Relaxed structures: Ga2Te3

In Ga2Te3, one Te atom in 18 (2-fold site) was replaced by P, As or Sb. All runs used one cell of 30 atoms, in which the atoms and the lattice relaxed.

Ga2Te3 (I41md), relaxed in HSE06:
{"group": "I4_1md", "cell": {"a": 7.756, "c": 12.001}, "sites": [["Ga", "8b", 0, 0.2317, 0.0001], ["Te", "4a", 0, 0, 0.6229], ["Te", "8b", 0, 0.2475, 0.2194]]}

P substituting for Te (2-fold site) in Ga2Te3 (I41md), 1 in 18, spin-polarized, relaxed in HSE06:
30
Lattice="-7.676 0 0 0 -7.7421 0 3.838 3.871 18.0944" pbc="T T T"
Ga 0 -5.961 0.021
Ga 0 -1.781 0.021
Te -3.838 -3.871 1.478
Te 0 -5.836 2.652
Te 0 -1.906 2.652
Ga -5.896 -3.871 3.022
Ga -1.78 -3.871 3.022
Te -3.838 0 4.506
Te -5.789 -3.871 5.655
Te -1.887 -3.871 5.655
Ga -3.838 -5.667 6.034
Ga -3.838 -2.076 6.034
Te 0 0 7.499
Te -3.838 -5.776 8.667
Te -3.838 -1.966 8.667
Ga -5.615 0 9.039
Ga -2.061 0 9.039
Te 0 -3.871 10.495
Te -1.945 0 11.672
Te 1.945 0 11.672
Ga 0 -1.811 12.045
Ga 0 1.811 12.045
P -3.838 -3.871 13.738
Te 0 -1.953 14.671
Te 0 1.953 14.671
Ga -1.886 -3.871 15.071
Ga 1.886 -3.871 15.071
Te -3.838 0 16.596
Te -1.878 -3.871 17.723
Te 1.878 -3.871 17.723

P substituting for Te (2-fold site) in Ga2Te3 (I41md), 1 in 18, spin-polarized, relaxed in PBEsol:
30
Lattice="-7.5789 0 0 0 -7.6092 0 3.7894 3.8046 17.7158" pbc="T T T"
Ga 0 -5.853 0.013
Ga 0 -1.757 0.013
Te -3.789 -3.805 1.381
Te 0 -5.777 2.634
Te 0 -1.832 2.634
Ga -5.82 -3.805 2.957
Ga -1.759 -3.805 2.957
Te -3.789 0 4.34
Te -5.753 -3.805 5.578
Te -1.826 -3.805 5.578
Ga -3.789 -5.576 5.912
Ga -3.789 -2.034 5.912
Te 0 0 7.283
Te -3.789 -5.636 8.531
Te -3.789 -1.973 8.531
Ga -5.549 0 8.86
Ga -2.03 0 8.86
Te 0 -3.805 10.193
Te -1.957 0 11.477
Te 1.957 0 11.477
Ga 0 -1.79 11.794
Ga 0 1.79 11.794
P -3.789 -3.805 13.364
Te 0 -1.907 14.402
Te 0 1.907 14.402
Ga -1.939 -3.805 14.736
Ga 1.939 -3.805 14.736
Te -3.789 0 16.164
Te -1.817 -3.805 17.38
Te 1.817 -3.805 17.38

P substituting for Te (2-fold site) in Ga2Te3 (I41md), 1 in 18, spin-polarized, relaxed in r2SCAN:
30
Lattice="-7.6749 0 0 0 -7.7319 0 3.8375 3.866 17.9486" pbc="T T T"
Ga 0 -5.954 0.017
Ga 0 -1.778 0.017
Te -3.837 -3.866 1.445
Te 0 -5.834 2.645
Te 0 -1.898 2.645
Ga -5.896 -3.866 2.994
Ga -1.779 -3.866 2.994
Te -3.837 0 4.447
Te -5.793 -3.866 5.624
Te -1.881 -3.866 5.624
Ga -3.837 -5.658 5.982
Ga -3.837 -2.074 5.982
Te 0 0 7.42
Te -3.837 -5.763 8.612
Te -3.837 -1.969 8.612
Ga -5.612 0 8.964
Ga -2.062 0 8.964
Te 0 -3.866 10.386
Te -1.95 0 11.594
Te 1.95 0 11.594
Ga 0 -1.809 11.943
Ga 0 1.809 11.943
P -3.837 -3.866 13.611
Te 0 -1.948 14.566
Te 0 1.948 14.566
Ga -1.897 -3.866 14.944
Ga 1.897 -3.866 14.944
Te -3.837 0 16.438
Te -1.872 -3.866 17.595
Te 1.872 -3.866 17.595

As substituting for Te (2-fold site) in Ga2Te3 (I41md), 1 in 18, spin-polarized, relaxed in HSE06:
30
Lattice="-7.7106 0 0 0 -7.7428 0 3.8553 3.8714 18.0568" pbc="T T T"
Ga 0 -5.962 0.014
Ga 0 -1.781 0.014
Te -3.855 -3.871 1.479
Te 0 -5.833 2.646
Te 0 -1.91 2.646
Ga -5.924 -3.871 3.014
Ga -1.787 -3.871 3.014
Te -3.855 0 4.494
Te -5.81 -3.871 5.648
Te -1.9 -3.871 5.648
Ga -3.855 -5.666 6.021
Ga -3.855 -2.077 6.021
Te 0 0 7.493
Te -3.855 -5.781 8.655
Te -3.855 -1.962 8.655
Ga -5.64 0 9.024
Ga -2.071 0 9.024
Te 0 -3.871 10.493
Te -1.95 0 11.658
Te 1.95 0 11.658
Ga 0 -1.806 12.038
Ga 0 1.806 12.038
As -3.855 -3.871 13.589
Te 0 -1.94 14.663
Te 0 1.94 14.663
Ga -1.865 -3.871 15.035
Ga 1.865 -3.871 15.035
Te -3.855 0 16.551
Te -1.892 -3.871 17.688
Te 1.892 -3.871 17.688

As substituting for Te (2-fold site) in Ga2Te3 (I41md), 1 in 18, spin-polarized, relaxed in PBEsol:
30
Lattice="-7.6114 0 0 0 -7.6119 0 3.8057 3.8059 17.6743" pbc="T T T"
Ga 0 -5.855 0.003
Ga 0 -1.756 0.003
Te -3.806 -3.806 1.381
Te 0 -5.775 2.625
Te 0 -1.837 2.625
Ga -5.846 -3.806 2.947
Ga -1.766 -3.806 2.947
Te -3.806 0 4.327
Te -5.773 -3.806 5.569
Te -1.838 -3.806 5.569
Ga -3.806 -5.575 5.897
Ga -3.806 -2.037 5.897
Te 0 0 7.279
Te -3.806 -5.642 8.517
Te -3.806 -1.97 8.517
Ga -5.571 0 8.847
Ga -2.04 0 8.847
Te 0 -3.806 10.195
Te -1.965 0 11.464
Te 1.965 0 11.464
Ga 0 -1.782 11.786
Ga 0 1.782 11.786
As -3.806 -3.806 13.21
Te 0 -1.89 14.393
Te 0 1.89 14.393
Ga -1.908 -3.806 14.693
Ga 1.908 -3.806 14.693
Te -3.806 0 16.113
Te -1.83 -3.806 17.337
Te 1.83 -3.806 17.337

As substituting for Te (2-fold site) in Ga2Te3 (I41md), 1 in 18, spin-polarized, relaxed in r2SCAN:
30
Lattice="-7.7079 0 0 0 -7.7327 0 3.8539 3.8664 17.9158" pbc="T T T"
Ga 0 -5.955 0.011
Ga 0 -1.778 0.011
Te -3.854 -3.866 1.447
Te 0 -5.831 2.639
Te 0 -1.901 2.639
Ga -5.922 -3.866 2.987
Ga -1.785 -3.866 2.987
Te -3.854 0 4.437
Te -5.814 -3.866 5.618
Te -1.894 -3.866 5.618
Ga -3.854 -5.657 5.971
Ga -3.854 -2.075 5.971
Te 0 0 7.416
Te -3.854 -5.767 8.602
Te -3.854 -1.966 8.602
Ga -5.636 0 8.953
Ga -2.072 0 8.953
Te 0 -3.866 10.385
Te -1.955 0 11.583
Te 1.955 0 11.583
Ga 0 -1.804 11.939
Ga 0 1.804 11.939
As -3.854 -3.866 13.466
Te 0 -1.935 14.559
Te 0 1.935 14.559
Ga -1.874 -3.866 14.912
Ga 1.874 -3.866 14.912
Te -3.854 0 16.399
Te -1.886 -3.866 17.563
Te 1.886 -3.866 17.563

Sb substituting for Te (2-fold site) in Ga2Te3 (I41md), 1 in 18, spin-polarized, relaxed in HSE06:
30
Lattice="-7.7728 0 0 0 -7.742 0 3.8864 3.871 17.9823" pbc="T T T"
Ga 0 -5.962 -0.001
Ga 0 -1.78 -0.001
Te -3.886 -3.871 1.482
Te 0 -5.826 2.632
Te 0 -1.916 2.632
Ga -5.974 -3.871 3
Ga -1.799 -3.871 3
Te -3.886 0 4.467
Te -5.848 -3.871 5.634
Te -1.925 -3.871 5.634
Ga -3.886 -5.664 5.995
Ga -3.886 -2.078 5.995
Te 0 0 7.482
Te -3.886 -5.786 8.63
Te -3.886 -1.956 8.63
Ga -5.685 0 8.999
Ga -2.088 0 8.999
Te 0 -3.871 10.49
Te -1.96 0 11.633
Te 1.96 0 11.633
Ga 0 -1.796 12.024
Ga 0 1.796 12.024
Sb -3.886 -3.871 13.298
Te 0 -1.916 14.645
Te 0 1.916 14.645
Ga -1.83 -3.871 14.957
Ga 1.83 -3.871 14.957
Te -3.886 0 16.462
Te -1.919 -3.871 17.611
Te 1.919 -3.871 17.611

Sb substituting for Te (2-fold site) in Ga2Te3 (I41md), 1 in 18, spin-polarized, relaxed in PBEsol:
30
Lattice="-7.6655 0 0 0 -7.6167 0 3.8327 3.8083 17.5679" pbc="T T T"
Te -3.833 -3.808 1.374
Te 0 -5.772 2.601
Te 0 -1.845 2.601
Ga -5.889 -3.808 2.925
Ga -1.776 -3.808 2.925
Te -3.833 0 4.3
Te -5.807 -3.808 5.547
Te -1.858 -3.808 5.547
Ga -3.833 -5.574 5.865
Ga -3.833 -2.043 5.865
Te 0 0 7.268
Te -3.833 -5.65 8.488
Te -3.833 -1.966 8.488
Ga -5.606 0 8.817
Ga -2.059 0 8.817
Te 0 -3.808 10.187
Te -1.983 0 11.436
Te 1.983 0 11.436
Ga 0 -1.765 11.757
Ga 0 1.765 11.757
Sb -3.833 -3.808 12.86
Te 0 -1.862 14.358
Te 0 1.862 14.358
Ga -1.86 -3.808 14.57
Ga 1.86 -3.808 14.57
Te -3.833 0 15.981
Te -1.857 -3.808 17.216
Te 1.857 -3.808 17.216
Ga -3.833 -2.051 17.547
Ga -3.833 2.051 17.547

Sb substituting for Te (2-fold site) in Ga2Te3 (I41md), 1 in 18, spin-polarized, relaxed in r2SCAN:
30
Lattice="-7.7699 0 0 0 -7.7347 0 3.885 3.8673 17.8415" pbc="T T T"
Te -3.885 -3.867 1.446
Te 0 -5.827 2.626
Te 0 -1.908 2.626
Ga -5.972 -3.867 2.971
Ga -1.798 -3.867 2.971
Te -3.885 0 4.414
Te -5.852 -3.867 5.602
Te -1.918 -3.867 5.602
Ga -3.885 -5.657 5.947
Ga -3.885 -2.078 5.947
Te 0 0 7.406
Te -3.885 -5.774 8.579
Te -3.885 -1.961 8.579
Ga -5.68 0 8.928
Ga -2.09 0 8.928
Te 0 -3.867 10.381
Te -1.966 0 11.558
Te 1.966 0 11.558
Ga 0 -1.794 11.925
Ga 0 1.794 11.925
Sb -3.885 -3.867 13.174
Te 0 -1.912 14.543
Te 0 1.912 14.543
Ga -1.834 -3.867 14.836
Ga 1.834 -3.867 14.836
Te -3.885 0 16.311
Te -1.912 -3.867 17.488
Te 1.912 -3.867 17.488
Ga -3.885 -2.091 17.837
Ga -3.885 2.091 17.837
